Relaxed structures: Pt2Pd

In Pt2Pd, a fraction x of the Pd atoms was replaced by Au. Every composition used one cell of 12 atoms with 4 of these sites, and the atoms and the lattice relaxed.

Pt2Pd (Fmmm), relaxed in PBEsol (our DFT code):
{"group": "Fmmm", "cell": {"a": 3.888, "b": 3.901, "c": 11.74}, "sites": [["Pd", "4a", 0, 0, 0], ["Pt", "8i", 0, 0, 0.3339]]}

Pt2Pd (started in Fmmm), relaxed in OFR2 (VASP):
{"group": "C2/m", "cell": {"a": 3.91, "b": 3.896, "c": 6.194, "beta": 108.35}, "sites": [["Pd", "2a", 0, 0, 0], ["Pt", "4i", 0.1659, 0.5, 0.3319]]}

Pt2Pd (started in Fmmm), relaxed in optB88-vdW (SIESTA):
{"group": "C2/m", "cell": {"a": 3.964, "b": 3.951, "c": 6.287, "beta": 108.35}, "sites": [["Pd", "2a", 0, 0, 0], ["Pt", "4i", 0.1658, 0.5, 0.332]]}

Pt8Pd3Au (C2/m), relaxed in r2SCAN (our DFT code):
{"group": "C2/m", "cell": {"a": 7.88, "b": 7.84, "c": 6.275, "beta": 108.23}, "sites": [["Au", "2a", 0, 0, 0], ["Pd", "2b", 0, 0.5, 0], ["Pd", "4e", 0.25, 0.25, 0], ["Pt", "4i", 0.1653, 0.5, 0.6678], ["Pt", "4i", 0.1677, 0, 0.6645], ["Pt", "8j", 0.0837, 0.2517, 0.3348]]}

Pt4PdAu (P2/m), relaxed in PBEsol (our DFT code):
{"group": "P2/m", "cell": {"a": 3.923, "b": 3.898, "c": 6.292, "beta": 108.13}, "sites": [["Au", "1a", 0, 0, 0], ["Pd", "1e", 0.5, 0.5, 0], ["Pt", "2m", 0.3323, 0, 0.6645], ["Pt", "2n", 0.1684, 0.5, 0.3371]]}

Pt4PdAu (P2/m), relaxed in OFR2 (VASP):
{"group": "P2/m", "cell": {"a": 3.933, "b": 3.9, "c": 6.313, "beta": 108.13}, "sites": [["Au", "1a", 0, 0, 0], ["Pd", "1e", 0.5, 0.5, 0], ["Pt", "2m", 0.3325, 0, 0.6648], ["Pt", "2n", 0.1684, 0.5, 0.3371]]}

Pt4PdAu (P2/m), relaxed in r2SCAN (our DFT code):
{"group": "P2/m", "cell": {"a": 3.951, "b": 3.913, "c": 6.353, "beta": 108.11}, "sites": [["Au", "1a", 0, 0, 0], ["Pd", "1e", 0.5, 0.5, 0], ["Pt", "2m", 0.3321, 0, 0.6645], ["Pt", "2n", 0.169, 0.5, 0.3376]]}

Pt4PdAu (P2/m), relaxed in HSE06 (our DFT code):
{"group": "P2/m", "cell": {"a": 4.017, "b": 3.806, "c": 6.389, "beta": 108.29}, "sites": [["Au", "1a", 0, 0, 0], ["Pd", "1e", 0.5, 0.5, 0], ["Pt", "2m", 0.3344, 0, 0.6682], ["Pt", "2n", 0.1701, 0.5, 0.3407]]}

Pt4PdAu (P2/m), relaxed in optB88-vdW (SIESTA):
{"group": "P2/m", "cell": {"a": 3.983, "b": 3.949, "c": 6.455, "beta": 107.96}, "sites": [["Au", "1a", 0, 0, 0], ["Pd", "1e", 0.5, 0.5, 0], ["Pt", "2m", 0.3319, 0, 0.6636], ["Pt", "2n", 0.1691, 0.5, 0.3384]]}

Pt8PdAu3 (C2/m), relaxed in r2SCAN (our DFT code):
{"group": "C2/m", "cell": {"a": 7.893, "b": 7.869, "c": 6.409, "beta": 107.96}, "sites": [["Au", "2a", 0, 0, 0], ["Au", "4e", 0.25, 0.25, 0], ["Pd", "2b", 0, 0.5, 0], ["Pt", "4i", 0.1642, 0.5, 0.6623], ["Pt", "4i", 0.1662, 0, 0.6594], ["Pt", "8j", 0.0845, 0.2513, 0.3382]]}

Pt2Au (Fmmm), relaxed in PBEsol (our DFT code):
{"group": "Fmmm", "cell": {"a": 3.932, "b": 3.942, "c": 12.127}, "sites": [["Au", "4a", 0, 0, 0], ["Pt", "8i", 0, 0, 0.3299]]}

Pt2Au (started in Fmmm), relaxed in OFR2 (VASP):
{"group": "C2/m", "cell": {"a": 3.934, "b": 3.945, "c": 6.406, "beta": 107.87}, "sites": [["Au", "2a", 0, 0, 0], ["Pt", "4i", 0.1702, 0.5, 0.3403]]}
